Ga4P2AsSb (Amm2)

This crystal was modelled from In4P2AsSb (Amm2; itself made from InAs by substitution) by replacing In by Ga.

How was it computed?
We optimised the atoms and lattice with plane-wave PBE, keeping the symmetry. For comparison we relaxed it with the machine-learned potential PET-OMat-S and r2SCAN.

Computing times, on virtual CPUs of a shared Intel Xeon (Granite Rapids) server
Method | k-points | One run
PBE | 6×4×4 | 73 s on 1 CPU
r2SCAN | 6×4×4 | 68 s on 1 CPU
PET-OMat-S | n/a | under 1 s on 1 CPU
One run is the wall time to compute the 8-atom cell from scratch, at fixed geometry with those k-points, plus any analysis of its bands, orbitals and charges, which differs between methods.

The formation energy's elemental references include orthorhombic P. The hardness isn't simulated, but is estimated as 0.151 times the shear modulus, by Teter's empirical rule. In tests on known covalent crystals, that was typically within 20% of the measured hardness, and at times 50% off. It leaves out the hardening of real samples by alloying, dopants and other defects.

What does the calculation predict?
Property | PBE | PET-OMat-S | r2SCAN
Band gap (eV) | 0.00 | n/a | 0.45
Formation energy (eV/atom) | −0.289 | −0.277 | −0.376
Volume per atom (Å³) | 23.73 | 23.78 | 22.89
Bulk modulus (GPa) | 62 | 59 | 72
Vickers hardness estimate (GPa) | 6.0 | 5.8 | 7.1
Harmonic-mean electron mass (m_e) | n/a | n/a | 0.076

It has no band gap in PBE.

What is known of its stability?
At 0 K, PBE finds no imaginary vibration at the zone centre.

Where are the atoms?
data_Ga4P2AsSb
_symmetry_space_group_name_H-M 'Amm2'
_symmetry_Int_Tables_number 38
_cell_length_a 4.057
_cell_length_b 8.126
_cell_length_c 11.517
_cell_angle_alpha 90
_cell_angle_beta 90
_cell_angle_gamma 90
loop_
_atom_site_label
_atom_site_fract_x
_atom_site_fract_y
_atom_site_fract_z
P1 0 0.2502 0.2501
As1 0.5 0 0.9992
Ga1 0.5 0.2587 0.3663
Ga2 0 0 0.6399
Ga3 0 0 0.1282
Sb1 0.5 0 0.5